Computed properties of K2Mg2SbBi (P4mm)

The starting structure is that of KMgSb (P4/nmm), with half of the Sb replaced by Bi in one ordered arrangement.

PBE: plane-wave DFT (VASP), gave the structure
G0W0@PBE: many-body GW (ABINIT), at the PBE geometry
r2SCAN+SOC: meta-GGA DFT (VASP), at the PBE geometry
PET-OMat-S: machine-learned potential, relaxed for itself

Computing times, on virtual CPUs of a shared server
Method | k-points | One run
PBE (VASP) | 5×5×3 | not given
r2SCAN+SOC (VASP) | 5×5×3 | not given
HSE06@PBE (GPAW) | 3×3×2 | 69 s on 2 CPUs
G0W0@PBE (ABINIT) | 2×2×1 | not given
PET-OMat-S | n/a | under 1 s on 1 CPU
One run is the wall time to compute the 6-atom cell from scratch, at fixed geometry with those k-points, plus any analysis of its bands, orbitals and charges, which differs between methods.

The G0W0@PBE gap is rough, as its k-mesh is coarse.

The crystal is tetragonal (P4mm). Its primitive cell in extended XYZ format, in Å:
6
Lattice="4.8897 0 0 0 4.8897 0 0 0 8.414" pbc="T T T"
Mg 0 2.445 0.029
Mg 2.445 0 0.029
K 2.445 2.445 5.461
K 0 0 2.917
Sb 2.445 2.445 1.697
Bi 0 0 6.695

At 0 K, PBE finds no imaginary vibration at the zone centre.

Property | Method and value
Band gap (eV) | PBE gives 0.78, G0W0@PBE gives 1.12, r2SCAN+SOC gives 0.91
Formation energy (eV/atom) | PBE gives −0.537, PET-OMat-S gives −0.521
Volume per atom (Å³) | PBE gives 33.53, PET-OMat-S gives 33.68
Bulk modulus (GPa) | PBE gives 21, PET-OMat-S gives 20
Harmonic-mean electron mass (m_e) | PBE gives 0.096
Shear modulus (GPa) | PBE gives 14, PET-OMat-S gives 13
Highest TO phonon at Γ (cm⁻¹) | PBE gives 250, PET-OMat-S gives 245

In PBE the gap is direct; the valence edge is mainly Bi p and Sb p.